Computed properties of Al5InGa2N2As6 (Pm)

Al5InGa2N2As6 was modelled from In3GaPAs3 (Pm; itself made from InAs by substitution) by replacing 83.3% of the In by Al in an ordered pattern, then replacing P by N.

Structure relaxed by PBEsol in the program VASP. Relaxed separately: the machine-learned potential PET-MAD-S 1.6.

Computing times, on virtual CPUs of a shared server
Method | k-points | One run
PBEsol (VASP) | 5×7×2 | not given
SCAN (GPAW) | 5×7×2 | 9.8 min on 8 CPUs
PET-MAD-S 1.6 | n/a | under 1 s on 1 CPU
One run is the wall time to compute the 16-atom cell from scratch, at fixed geometry with those k-points, plus any analysis of its bands, orbitals and charges, which differs between methods.

The crystal is monoclinic (Pm). Its primitive cell in POSCAR format:
Al5InGa2N2As6
1.0
0 -0.0276 5.3257
3.7869 0 0
0 15.5172 -0.0946
N Ga As Al In
2 2 6 5 1
Direct
0.0038 0 0.7532
0.4839 0.5 0.1318
0.2157 0 0.3755
0.2266 0 0.6497
0.0484 0 0.9983
0.9917 0 0.2371
0.9925 0 0.5117
0.5058 0.5 0.639
0.5089 0.5 0.864
0.49 0.5 0.3655
0.3227 0 0.1268
0.8348 0.5 0.7524
0.2239 0 0.8513
0.7104 0.5 0.2268
0.7178 0.5 0.5009
0.7231 0.5 0.016

In has 3 As at 2.58 to 2.61 and 1 N at 2.22 Å.

Method | Formation energy (eV/atom) | Volume per atom (Å³) | Bulk modulus (GPa)
PBEsol | −0.397 | 19.56 | n/a
PET-MAD-S 1.6 | −0.520 | 19.63 | 81

It has no band gap in PBEsol.

At 0 K, PET-MAD-S 1.6 finds no imaginary vibration in a supercell of 64 atoms.